Crystal record: Te2Ta2Se9 (Fdd2)

Te2Ta2Se9 was derived from Te2V2O9 (Fdd2) by replacing V by Ta, then replacing O by Se.

How was it computed?
PBEsol: plane-wave DFT (VASP), gave the structure
PBE0: hybrid DFT (VASP), at the PBEsol geometry
r2SCAN: meta-GGA DFT (VASP), at the PBEsol geometry

Computing times, on virtual CPUs of a shared server
Method | k-points | One run
PBEsol (VASP) | 3×3×3 | 3.8 min on 6 CPUs
r2SCAN (VASP) | 3×3×3 | 11 min on 8 CPUs
PBE0 (VASP) | 2×2×2 | 13 min on 16 CPUs
One run is the wall time to compute the 26-atom cell from scratch, at fixed geometry with those k-points, plus any analysis of its bands, orbitals and charges, which differs between methods.

An atom moved by 1.8 Å as the cell relaxed, so its bonds may not be those that it was built with. The PBE0 k-mesh misses a band edge, which was reached by a step of 0.24 eV along the PBEsol bands. Spin-orbit coupling is left out of the properties listed below, though the crystal holds Te. In PBEsol, the conduction edge lies off the points of symmetry and was only roughly located, which at times puts the electron mass 10% or more off.

Where are the atoms?
{"space_group": "Fdd2 (No. 43)", "abc_angstrom": [9.187, 34.596, 8.705], "angles": [90, 90, 90], "sites": [["Se", "16b", 0.1046, 0.1929, 0.4568], ["Se", "8a", 0, 0, 0.7212], ["Se", "16b", 0.0396, 0.1001, 0.44], ["Se", "16b", 0.209, 0.048, 0.1203], ["Se", "16b", 0.2386, 0.1549, 0.1042], ["Ta", "16b", 0.0024, 0.3467, 0.1864], ["Te", "16b", 0.16, 0.0324, 0.5159]]}

What does the calculation predict?
Method | Band gap (eV) | Formation energy (eV/atom) | Volume per atom (Å³) | Harmonic-mean electron mass (m_e)
PBEsol | 0.35 | −0.240 | 26.60 | 0.739
PBE0 | 1.54 | n/a | n/a | n/a
r2SCAN | 0.55 | n/a | n/a | 0.955

In PBEsol the gap is indirect; the valence edge is mainly Se p and Ta d; the conduction edge is mainly Se p, Ta d and Te p. The machine-learned potential MACE-MPA-0+D3(BJ) has no result, as it relaxes the crystal to another structure.